Computed properties of Ti3NSe (Cmcm)

The starting structure is a calculated one from the Alexandria database (agm005839782).

Method
We optimised the atoms and lattice with plane-wave r2SCAN in our DFT code, keeping the symmetry. We then ran the hybrid HSE06 (our DFT code) on the result. For comparison we relaxed it with PBEsol (our DFT code) and the machine-learned potential SevenNet-0.

Computing times, on virtual CPUs of a shared AMD EPYC server
Method | k-points | One run
r2SCAN (our DFT code) | 10×10×4 | 73 s on 1 CPU
r2SCAN (VASP) | 10×10×4 | not given
PBEsol (our DFT code) | 10×10×4 | 51 s on 1 CPU
r2SCAN (our DFT code, second run) | 10×10×4 | 49 s on 1 CPU
mBEEF (VASP) | 10×10×4 | not given
HSE06 (our DFT code) | 10×10×4 | 68 s on 8 CPUs
SevenNet-0 | n/a | under 1 s on 1 CPU
One run is the wall time to compute the 10-atom cell from scratch, at fixed geometry with those k-points, plus any analysis of its bands, orbitals and charges, which differs between methods.

HSE06 tends to make a metal's bands too wide and its moments too large, so a GGA is often nearer to measurement. The density of states is a broadened average over interpolated bands, and can be 20% or more from the value at the Fermi level itself.

Properties
Formation energy (eV/atom): r2SCAN gives −1.352, PBEsol gives −1.368, SevenNet-0 gives −1.293
Volume per atom (Å³): r2SCAN gives 13.40, PBEsol gives 13.06, SevenNet-0 gives 13.80
Bulk modulus (GPa): PBEsol gives 170, SevenNet-0 gives 113
Density of states at E_F (states/eV per atom): r2SCAN gives 0.63, HSE06 gives 0.46, PBEsol gives 0.69
Shear modulus (GPa): PBEsol gives 86, SevenNet-0 gives 50
Debye temperature from elasticity (K): PBEsol gives 531, SevenNet-0 gives 410
Highest phonon at Γ (cm⁻¹): PBEsol gives 645, SevenNet-0 gives 530

It has no band gap in r2SCAN, and the states at the Fermi level are mainly Ti d. It has none in HSE06 either.

Stability
At 0 K, PBEsol finds no imaginary vibration at the zone centre.

Structure
data_Ti3NSe
_symmetry_space_group_name_H-M 'Cmcm'
_symmetry_Int_Tables_number 63
_cell_length_a 3.24
_cell_length_b 10.581
_cell_length_c 7.816
_cell_angle_alpha 90
_cell_angle_beta 90
_cell_angle_gamma 90
loop_
_atom_site_label
_atom_site_fract_x
_atom_site_fract_y
_atom_site_fract_z
N1 0 0 0
Ti1 0 0.0504 0.75
Ti2 0 0.6265 0.0557
Se1 0 0.2603 0.25